Relaxed structures: Tl3AsS3

Shear strain was applied to Tl3AsS3 between [0001] and [11-20]. The strain is the decrease of the right angle between them, in hundredths of a radian. Only the atoms relaxed in the strained cells.

Tl3AsS3 (R3m), relaxed in PBEsol (VASP):
{"group": "R3m", "cell": {"a": 9.446, "c": 6.975}, "sites": [["As", "3a", 0, 0, 0.5523], ["S", "9b", 0.2089, 0.4177, 0.3628], ["Tl", "9b", 0.205, 0.4099, 0.7948]]}

Tl3AsS3 (R3m), +2.25% shear strain between [0001] and [11-20], relaxed in PBEsol (VASP):
7
Lattice="2.3781 4.7494 -2.727 2.325 0.0261 5.4539 2.2718 -4.6971 -2.727" pbc="T T T"
S 2.115 0.023 -2.036
Tl 1.472 2.932 -1.676
As 3.122 0.015 -0.002
Tl 3.701 -4.67 0.627
S 2.12 -1.747 1.022
S 2.123 1.782 1.015
Tl 3.72 -2.851 3.777

Tl3AsS3 (R3m), +4.5% shear strain between [0001] and [11-20], relaxed in PBEsol (VASP):
7
Lattice="2.4313 4.7755 -2.727 2.325 0.0523 5.4539 2.2187 -4.6709 -2.727" pbc="T T T"
Tl 3.73 -1.712 -4.401
S 2.102 0.047 -2.034
As 3.121 0.03 -0.006
Tl 3.642 -4.619 0.627
S 2.119 -1.727 1.025
S 2.134 1.801 1.013
Tl 3.689 -2.8 3.777

Tl3AsS3 (R3m), +6.75% shear strain between [0001] and [11-20], relaxed in PBEsol (VASP):
7
Lattice="2.4844 4.8017 -2.727 2.325 0.0784 5.4539 2.1655 -4.6448 -2.727" pbc="T T T"
Tl 3.72 -1.658 -4.399
S 2.078 0.072 -2.03
Tl 1.34 -2.828 -1.679
As 3.12 0.045 -0.012
Tl 3.577 -4.57 0.627
S 2.119 -1.707 1.028
S 2.152 1.822 1.012
